Computed properties of Hg2Sn2As3Sb (C2)

Hg2Sn2As3Sb was built from Zn2Sn2As3Sb (C2) by replacing Zn by Hg.

Structure relaxed by PBEsol in our DFT code. Relaxed separately: the machine-learned potential MACE-MPA-0, r2SCAN (our DFT code) and the hybrid HSE06 (our DFT code).

Computing times, on virtual CPUs of a shared AMD EPYC server
Method | k-points | One run
PBEsol (our DFT code) | 8×8×8 | 2.3 min on 2 CPUs
r2SCAN (our DFT code) | 8×8×8 | 2.3 min on 2 CPUs
HISS (our DFT code) | 8×8×8 | 2.7 min on 16 CPUs
HSE06 (our DFT code) | 8×8×8 | 2 min on 16 CPUs
HSE06 (VASP) | 8×8×8 | not given
MACE-MPA-0 | n/a | under 1 s on 1 CPU
One run is the wall time to compute the 8-atom cell from scratch, at fixed geometry with those k-points, plus any analysis of its bands, orbitals and charges, which differs between methods. HSE06 (VASP) takes its exact exchange from every second k-point along each axis.

HSE06 tends to make a metal's bands too wide and its moments too large, so a GGA is often nearer to measurement. The density of states is a broadened average over interpolated bands, and can be 20% or more from the value at the Fermi level itself.

data_Hg2Sn2As3Sb
_symmetry_space_group_name_H-M 'C2'
_symmetry_Int_Tables_number 5
_cell_length_a 13.7
_cell_length_b 6.207
_cell_length_c 6.22
_cell_angle_alpha 90
_cell_angle_beta 116.51
_cell_angle_gamma 90
loop_
_atom_site_label
_atom_site_fract_x
_atom_site_fract_y
_atom_site_fract_z
Hg1 0.3694 0.4994 0.1332
As1 0 0.2353 0.5
As2 0.2498 0.2351 0.2509
Sn1 0.1283 0.4777 0.3875
Sb1 0 0.7445 0

At 0 K, PBEsol finds no imaginary vibration at the zone centre.

Property | PBEsol | MACE-MPA-0 | r2SCAN | HSE06
Formation energy (eV/atom) | 0.020 | 0.027 | −0.027 | −0.053
Volume per atom (Å³) | 29.58 | 30.89 | 30.05 | 29.95
Bulk modulus (GPa) | n/a | 33 | 51 | n/a
Density of states at E_F (states/eV per atom) | 0.06 | n/a | n/a | n/a
Shear modulus (GPa) | n/a | 11 | 23 | n/a
Debye temperature from elasticity (K) | n/a | 138 | 199 | n/a
Highest phonon at Γ (cm⁻¹) | 216 | 188 | 219 | n/a

It has no band gap in PBEsol.